Relaxed structures: HfZrSn2Te8

Biaxial strain was applied to a sheet of HfZrSn2Te8 in its plane. Positive strain is tensile. Only the atoms relaxed in the strained cells.

A sheet of HfZrSn2Te8, -1.5% biaxial strain in its plane, relaxed in r2SCAN (VASP):
12
Lattice="3.9788 0 0 0 14.1078 0 0 0 16.613" pbc="T T F"
Te 0 4.632 6.468
Te 1.989 1.058 6.551
Te 1.989 8.242 6.553
Te 0 11.872 6.645
Zr 1.989 3.44 8.174
Sn 0 7.063 8.328
Hf 0 0.088 8.421
Sn 1.989 10.582 8.358
Te 1.989 5.748 10.019
Te 0 2.413 10.067
Te 0 9.413 10.132
Te 1.989 13.041 10.13

A sheet of HfZrSn2Te8, -1.5% biaxial strain in its plane, relaxed in PBEsol (GPAW):
12
Lattice="3.8796 0 0 0 13.7681 0 0 0 16.613" pbc="T T F"
Te 0 4.48 6.44
Te 1.94 1.009 6.513
Te 1.94 8.049 6.509
Te 0 11.634 6.641
Zr 1.94 3.323 8.168
Sn 0 6.878 8.303
Hf 0 0.122 8.443
Sn 1.94 10.327 8.366
Te 1.94 5.565 10.022
Te 0 2.405 10.11
Te 0 9.166 10.16
Te 1.94 12.767 10.17

A sheet of HfZrSn2Te8, -0.75% biaxial strain in its plane, relaxed in r2SCAN (VASP):
12
Lattice="4.0091 0 0 0 14.2152 0 0 0 16.613" pbc="T T F"
Te 0 4.674 6.478
Te 2.005 1.059 6.565
Te 2.005 8.305 6.571
Te 0 11.96 6.66
Zr 2.005 3.464 8.159
Sn 0 7.12 8.337
Hf 0 0.09 8.428
Sn 2.005 10.665 8.357
Te 0 2.434 10.048
Te 2.005 5.789 10.004
Te 0 9.488 10.121
Te 2.005 13.135 10.12

A sheet of HfZrSn2Te8, -0.75% biaxial strain in its plane, relaxed in PBEsol (GPAW):
12
Lattice="3.9091 0 0 0 13.8729 0 0 0 16.613" pbc="T T F"
Te 0 4.514 6.447
Te 1.955 1.006 6.527
Te 1.955 8.115 6.519
Te 0 11.724 6.664
Zr 1.955 3.344 8.151
Sn 0 6.938 8.3
Sn 1.955 10.403 8.374
Hf 0 0.124 8.455
Te 1.955 5.601 9.997
Te 0 2.431 10.093
Te 0 9.233 10.154
Te 1.955 12.868 10.166

A sheet of HfZrSn2Te8, +0.75% biaxial strain in its plane, relaxed in r2SCAN (VASP):
12
Lattice="4.0697 0 0 0 14.4301 0 0 0 16.613" pbc="T T F"
Te 0 4.75 6.494
Te 2.035 1.053 6.597
Te 2.035 8.431 6.6
Te 0 12.142 6.692
Zr 2.035 3.507 8.12
Sn 0 7.236 8.355
Sn 2.035 10.831 8.352
Hf 0 0.095 8.454
Te 0 2.484 10.006
Te 2.035 5.869 9.968
Te 0 9.64 10.103
Te 2.035 13.329 10.107

A sheet of HfZrSn2Te8, +0.75% biaxial strain in its plane, relaxed in PBEsol (GPAW):
12
Lattice="3.9682 0 0 0 14.0826 0 0 0 16.613" pbc="T T F"
Te 0 4.583 6.462
Te 1.984 8.243 6.542
Te 1.984 1.002 6.558
Te 0 11.909 6.703
Zr 1.984 3.387 8.12
Sn 0 7.052 8.302
Sn 1.984 10.558 8.379
Hf 0 0.128 8.478
Te 1.984 5.673 9.955
Te 0 2.481 10.057
Te 0 9.372 10.138
Te 1.984 13.066 10.154

A sheet of HfZrSn2Te8, +1.5% biaxial strain in its plane, relaxed in r2SCAN (VASP):
12
Lattice="4.1 0 0 0 14.5375 0 0 0 16.613" pbc="T T F"
Te 0 4.783 6.506
Te 2.05 1.053 6.615
Te 2.05 8.493 6.611
Te 0 12.235 6.705
Zr 2.05 3.527 8.11
Sn 2.05 10.914 8.345
Sn 0 7.293 8.359
Hf 0 0.097 8.467
Te 0 2.506 9.991
Te 2.05 5.914 9.95
Te 0 9.716 10.089
Te 2.05 13.425 10.099

A sheet of HfZrSn2Te8, +1.5% biaxial strain in its plane, relaxed in PBEsol (GPAW):
12
Lattice="3.9978 0 0 0 14.1874 0 0 0 16.613" pbc="T T F"
Te 0 4.62 6.469
Te 1.999 1 6.574
Te 1.999 8.307 6.555
Te 0 12.003 6.721
Zr 1.999 3.408 8.103
Sn 0 7.108 8.306
Sn 1.999 10.638 8.378
Hf 0 0.131 8.491
Te 1.999 5.707 9.934
Te 0 2.506 10.039
Te 0 9.443 10.128
Te 1.999 13.162 10.149
